Computed properties of Ca4NSbTe (Cmcm)

This crystal was derived from Ca4NAsTe (Cmcm) by replacing As by Sb.

How was it computed?
We optimised the atoms and lattice with plane-wave r2SCAN in our DFT code, keeping the symmetry. We then ran the hybrid HSE06 (VASP) on the result.

Computing times, on virtual CPUs of a shared AMD EPYC server
Method | k-points | One run
r2SCAN (our DFT code) | 5×5×4 | 2.3 min on 1 CPU
r2SCAN+rVV10 (our DFT code) | 5×5×4 | 63 s on 1 CPU
DD-r2SCANH (our DFT code) | 3×3×2 | 92 s on 2 CPUs
HSE06 (VASP) | 3×3×2 | not given
One run is the wall time to compute the 14-atom cell from scratch, at fixed geometry with those k-points, plus any analysis of its bands, orbitals and charges, which differs between methods. One run of DD-r2SCANH (our DFT code) leaves out the run for its permittivity.

Spin-orbit coupling is left out of the properties listed below, though the crystal holds Sb and Te. For the thermal conductivity, force constants were fitted to randomly displaced supercells, with k-meshes of their own, for the phonons' Boltzmann equation with three-phonon, four-phonon and isotope scattering. The crystal is perfect, ordered and at its 0 K volume, and conduction and scattering by electrons are left out. With r2SCAN or PBEsol, half of about 90 measured crystals came within a fifth and nine in ten within a factor of 2, not counting the softest and most anharmonic, for which no value is given. Heat that tunnels between modes is added, by Wigner's formula. A random alloy can conduct several times less than an ordered one, and tens of times less if its masses differ widely. A learned potential lacks long-range dipole forces, and is typically 10 to 25% from DFT.

Where are the atoms?
The crystal is orthorhombic (Cmcm). Its primitive cell in fractional coordinates:
a, b, c = 8.659, 8.659, 6.769 Å; α, β, γ = 90°, 90°, 134.01°
N 0.7486 0.2514 0.75
N 0.2514 0.7486 0.25
Ca 0.9079 0.0921 0.75
Ca 0.0921 0.9079 0.25
Ca 0.5975 0.4025 0.75
Ca 0.4025 0.5975 0.25
Ca 0 0.5 0.5
Ca 0 0.5 0
Ca 0.5 0 0.5
Ca 0.5 0 0
Sb 0.1085 0.8915 0.75
Sb 0.8915 0.1085 0.25
Te 0.3939 0.6061 0.75
Te 0.6061 0.3939 0.25

What does the calculation predict?
Property | Method and value
Band gap (eV) | r2SCAN gives 1.03, HSE06 gives 1.41
Formation energy (eV/atom) | r2SCAN gives −1.454
Volume per atom (Å³) | r2SCAN gives 26.07
Mean lattice thermal conductivity at 300 K (W/(m K)) | r2SCAN gives 3.88

In r2SCAN the gap is indirect; the valence edge is mainly Sb p and N p. Local-orbital LDA in the program CP2K disagrees on the band gap, giving 0.44 eV. PBEsol in our DFT code disagrees on the band gap, giving 0.59 eV.

What is known of its stability?
At 0 K, r2SCAN finds no imaginary vibration at the zone centre.